Relaxed structures: CuZr2

Films of CuZr2 with (110) faces were cut to different thicknesses. Each has the bulk's composition, and bare surfaces. The in-plane lattice was held at the bulk's, and all atoms relaxed.

The (110) surface of CuZr2 (I4/mmm), 4.5 Å film, relaxed in PBEsol (GPAW):
6
Lattice="4.506 0 0 -2.253 5.5173 0 0 0 15.2563" pbc="T T F"
Zr 0 1.714 6.588
Zr 2.253 3.803 6.588
Cu 2.253 0 6.694
Cu 0 0 8.563
Zr 2.253 1.714 8.669
Zr 0 3.803 8.669

The (110) surface of CuZr2 (I4/mmm), 6.8 Å film, relaxed in PBEsol (GPAW):
9
Lattice="4.506 0 0 -2.253 5.5173 0 0 0 17.5125" pbc="T T F"
Zr 0 1.634 6.564
Zr 2.253 3.883 6.564
Cu 2.253 0 6.656
Cu 0 0 8.756
Zr 2.253 1.71 8.756
Zr 0 3.808 8.756
Cu 2.253 0 10.856
Zr 0 1.634 10.948
Zr 2.253 3.883 10.948

The (110) surface of CuZr2 (I4/mmm), 9.0 Å film, relaxed in PBEsol (GPAW):
12
Lattice="4.506 0 0 -2.253 5.5173 0 0 0 19.7688" pbc="T T F"
Cu 2.253 0 6.62
Zr 0 1.632 6.572
Zr 2.253 3.885 6.572
Zr 2.253 1.713 8.726
Zr 0 3.804 8.726
Cu 0 0 8.81
Cu 2.253 0 10.959
Zr 0 1.713 11.043
Zr 2.253 3.804 11.043
Cu 0 0 13.149
Zr 2.253 1.632 13.197
Zr 0 3.885 13.197

The (110) surface of CuZr2 (I4/mmm), 11.3 Å film, relaxed in PBEsol (GPAW):
15
Lattice="4.506 0 0 -2.253 5.5173 0 0 0 22.025" pbc="T T F"
Cu 2.253 0 6.63
Zr 0 1.648 6.579
Zr 2.253 3.87 6.579
Zr 2.253 1.703 8.741
Zr 0 3.815 8.741
Cu 0 0 8.765
Cu 2.253 0 11.013
Zr 0 1.706 11.013
Zr 2.253 3.812 11.013
Cu 0 0 13.26
Zr 2.253 1.703 13.284
Zr 0 3.815 13.284
Cu 2.253 0 15.395
Zr 0 1.648 15.446
Zr 2.253 3.87 15.446
